Relaxed structures: Ge

In strained Ge, one Ge atom in 36 was replaced by Si, P or In. All runs used one cell of 36 atoms, in which the atoms and the lattice normal to the strained plane relaxed.

Si substituting for Ge in Ge (P-3m1), under -2% of biaxial strain in the (0001) plane, 1 in 36, relaxed in PBE (GPAW):
{"group": "R3m", "cell": {"a": 11.949, "c": 20.219}, "sites": [["Ge", "3a", 0, 0, 0.1327], ["Ge", "3a", 0, 0, 0.2562], ["Ge", "3a", 0, 0, 0.4661], ["Ge", "3a", 0, 0, 0.5895], ["Ge", "3a", 0, 0, 0.9204], ["Ge", "9b", 0.1093, 0.2186, 0.7571], ["Ge", "9b", 0.1108, 0.2215, 0.9654], ["Ge", "9b", 0.1109, 0.2217, 0.6332], ["Ge", "9b", 0.1109, 0.2219, 0.0893], ["Ge", "9b", 0.111, 0.2221, 0.423], ["Ge", "9b", 0.111, 0.2221, 0.2994], ["Ge", "18c", 0.0003, 0.3336, 0.2564], ["Ge", "18c", 0.0004, 0.3337, 0.466], ["Si", "3a", 0, 0, 0.799]]}

P substituting for Ge in Ge (P-3m1), under -2% of biaxial strain in the (0001) plane, 1 in 36, relaxed in PBE (GPAW):
{"group": "R3m", "cell": {"a": 11.949, "c": 20.176}, "sites": [["Ge", "3a", 0, 0, 0.1317], ["Ge", "3a", 0, 0, 0.2556], ["Ge", "3a", 0, 0, 0.4659], ["Ge", "3a", 0, 0, 0.5893], ["Ge", "3a", 0, 0, 0.921], ["Ge", "9b", 0.1093, 0.2185, 0.758], ["Ge", "9b", 0.1102, 0.2203, 0.6335], ["Ge", "9b", 0.1104, 0.5552, 0.6305], ["Ge", "9b", 0.1105, 0.221, 0.0882], ["Ge", "9b", 0.1108, 0.2215, 0.2993], ["Ge", "9b", 0.1109, 0.2217, 0.4229], ["Ge", "18c", 0.0007, 0.3348, 0.133], ["Ge", "18c", 0.0017, 0.3347, 0.2569], ["P", "3a", 0, 0, 0.7998]]}

In substituting for Ge in Ge (P-3m1), under -2% of biaxial strain in the (0001) plane, 1 in 36, relaxed in PBE (GPAW) (doubtful):
{"group": "R3m", "cell": {"a": 11.949, "c": 20.341}, "sites": [["Ge", "3a", 0, 0, 0.133], ["Ge", "3a", 0, 0, 0.2565], ["Ge", "3a", 0, 0, 0.4663], ["Ge", "3a", 0, 0, 0.5897], ["Ge", "3a", 0, 0, 0.928], ["Ge", "9b", 0.1038, 0.5519, 0.4191], ["Ge", "9b", 0.1078, 0.5539, 0.2977], ["Ge", "9b", 0.1094, 0.5547, 0.7576], ["Ge", "9b", 0.1102, 0.5551, 0.0896], ["Ge", "9b", 0.1105, 0.5553, 0.966], ["Ge", "9b", 0.1111, 0.2221, 0.9691], ["Ge", "18c", 0.0006, 0.3356, 0.5886], ["Ge", "18c", 0.0012, 0.3334, 0.7993], ["In", "3a", 0, 0, 0.8013]]}
